V4Ir7Si6 (Im-3m)

The starting structure is that of Ti4Co7Ge6 (Im-3m), with Ti replaced by V, Co replaced by Ir, and Ge replaced by Si.

VASP relaxed the atoms and the lattice in PBE, with PBE PAW potentials (Si, V_pv, Ir), a 520 eV cutoff, Gaussian smearing of 0.1 eV and 5×5×5 k-points along the computed cell's own vectors. The spins are collinear and spin–orbit coupling is left out, so no moment has an orbital part. An atom's moment is the part within a sphere round it, so the atoms' moments needn't add up to the cell's. In a test, such moments on V to Ni lay typically 0.2 to 0.4 μB from measured ordered moments. In a test, a search of spin orders like the one below ended with antiparallel spins for three in four known antiferromagnets, and with parallel ones for seven in eight ferromagnets.

Computing times, on virtual CPUs of a shared Intel Xeon server
Method | k-points | Work | Runs | Total CPU time
PBE (VASP) | 5×5×5 | 1 cell of 17 atoms, relaxed | 4 | 42 min
A total includes any relaxation, mostly from another method's geometry, and further runs for band edges, spin states, other properties or references, whose cells and meshes can differ.

A machine-learned potential finds that the relaxed structure, once disturbed, distorts and gains about 12 meV per atom or more. The PBE formation energy is against the pure elements, each relaxed by the same method, and has no fitted corrections. In a test on known compounds, such values lay typically 0.05 eV per atom from measured enthalpies, and over 0.18 in one case of ten. It doesn't show whether the crystal is stable against other compounds.

The crystal is cubic, Im-3m (No. 229), with a = 7.871 Å. These and the sites are of the conventional cell, and the computed one has 17 atoms.

Element | Site | Position | Spin moment in PBE (μB)
Si | 12e | 0, 0, 0.3119 | −0.03
V | 8c | 1/4, 1/4, 1/4 | 1.37
Ir | 2a | 0, 0, 0 | −0.08
Ir | 12d | 0, 1/4, 1/2 | −0.07

Property | Method and value
Net spin moment of the 17-atom cell | PBE gives 5.28 μB
Formation energy | PBE gives −0.527 eV/atom
Volume | PBE gives 14.34 Å³ per atom

In PBE the state given has parallel spins, and no gap or one of under 0.1 eV. Its spins started with sizes of 2.5 μB on V. The crystal was first relaxed from a start with parallel spins, and two other patterns of signs were then tried at that geometry. The first state is the one given. The nearest other had antiparallel spins that don't cancel, with a net moment of 2.89 μB for this cell, and lay 20 meV per atom of V above it. An order that wasn't tried may lie lower. The relaxation kept the symmetry of the atoms and their starting spins. Any distortions of under 0.02 Å were then averaged out.